Relaxed structures: Ca2MgS3

In Ca2MgS3, every S atom was replaced by Se or Te. Each began in the structure of Ca2MgS3, and the atoms and the lattice relaxed within its symmetry.

Ca2MgS3 (P-3m1), relaxed in WC (GPAW):
{"group": "P-3m1", "cell": {"a": 3.884, "c": 9.506}, "sites": [["Ca", "2d", "1/3", "2/3", 0.3253], ["Mg", "1a", 0, 0, 0], ["S", "1b", 0, 0, 0.5], ["S", "2d", "1/3", "2/3", 0.8504]]}

Ca2MgS3 (P-3m1), relaxed in LDA (SIESTA):
{"group": "P-3m1", "cell": {"a": 3.847, "c": 9.392}, "sites": [["Ca", "2d", "1/3", "2/3", 0.3255], ["Mg", "1a", 0, 0, 0], ["S", "1b", 0, 0, 0.5], ["S", "2d", "1/3", "2/3", 0.8495]]}

Ca2MgSe3 (P-3m1), relaxed in PBEsol (VASP):
{"group": "P-3m1", "cell": {"a": 4.055, "c": 9.931}, "sites": [["Ca", "2d", "1/3", "2/3", 0.326], ["Mg", "1a", 0, 0, 0], ["Se", "1b", 0, 0, 0.5], ["Se", "2d", "1/3", "2/3", 0.85]]}

Ca2MgSe3 (P-3m1), relaxed in WC (GPAW):
{"group": "P-3m1", "cell": {"a": 4.058, "c": 9.939}, "sites": [["Ca", "2d", "1/3", "2/3", 0.3261], ["Mg", "1a", 0, 0, 0], ["Se", "1b", 0, 0, 0.5], ["Se", "2d", "1/3", "2/3", 0.8497]]}

Ca2MgSe3 (P-3m1), relaxed in LDA (SIESTA):
{"group": "P-3m1", "cell": {"a": 4.016, "c": 9.821}, "sites": [["Ca", "2d", "1/3", "2/3", 0.3264], ["Mg", "1a", 0, 0, 0], ["Se", "1b", 0, 0, 0.5], ["Se", "2d", "1/3", "2/3", 0.8486]]}

Ca2MgTe3 (P-3m1), relaxed in PBEsol (VASP):
{"group": "P-3m1", "cell": {"a": 4.358, "c": 10.715}, "sites": [["Ca", "2d", "1/3", "2/3", 0.3271], ["Mg", "1a", 0, 0, 0], ["Te", "1b", 0, 0, 0.5], ["Te", "2d", "1/3", "2/3", 0.8492]]}

Ca2MgTe3 (P-3m1), relaxed in WC (GPAW):
{"group": "P-3m1", "cell": {"a": 4.359, "c": 10.718}, "sites": [["Ca", "2d", "1/3", "2/3", 0.3271], ["Mg", "1a", 0, 0, 0], ["Te", "1b", 0, 0, 0.5], ["Te", "2d", "1/3", "2/3", 0.849]]}

Ca2MgSe3 (P-3m1), held on the lattice of Ca2MgS3, relaxed in r2SCAN (VASP):
{"group": "P-3m1", "cell": {"a": 3.914, "c": 9.595}, "sites": [["Ca", "2d", "1/3", "2/3", 0.3251], ["Mg", "1a", 0, 0, 0], ["Se", "1b", 0, 0, 0.5], ["Se", "2d", "1/3", "2/3", 0.8512]]}

Ca2MgSe3 (P-3m1), held on the lattice of Ca2MgS3, relaxed in PBEsol (VASP):
{"group": "P-3m1", "cell": {"a": 3.881, "c": 9.498}, "sites": [["Ca", "2d", "1/3", "2/3", 0.3255], ["Mg", "1a", 0, 0, 0], ["Se", "1b", 0, 0, 0.5], ["Se", "2d", "1/3", "2/3", 0.8504]]}

Ca2MgSe3 (P-3m1), held on the lattice of Ca2MgS3, relaxed in WC (GPAW):
{"group": "P-3m1", "cell": {"a": 3.884, "c": 9.507}, "sites": [["Ca", "2d", "1/3", "2/3", 0.3256], ["Mg", "1a", 0, 0, 0], ["Se", "1b", 0, 0, 0.5], ["Se", "2d", "1/3", "2/3", 0.8502]]}

Ca2MgSe3 (P-3m1), held on the lattice of Ca2MgS3, relaxed in LDA (SIESTA):
{"group": "P-3m1", "cell": {"a": 3.847, "c": 9.392}, "sites": [["Ca", "2d", "1/3", "2/3", 0.3257], ["Mg", "1a", 0, 0, 0], ["Se", "1b", 0, 0, 0.5], ["Se", "2d", "1/3", "2/3", 0.8493]]}
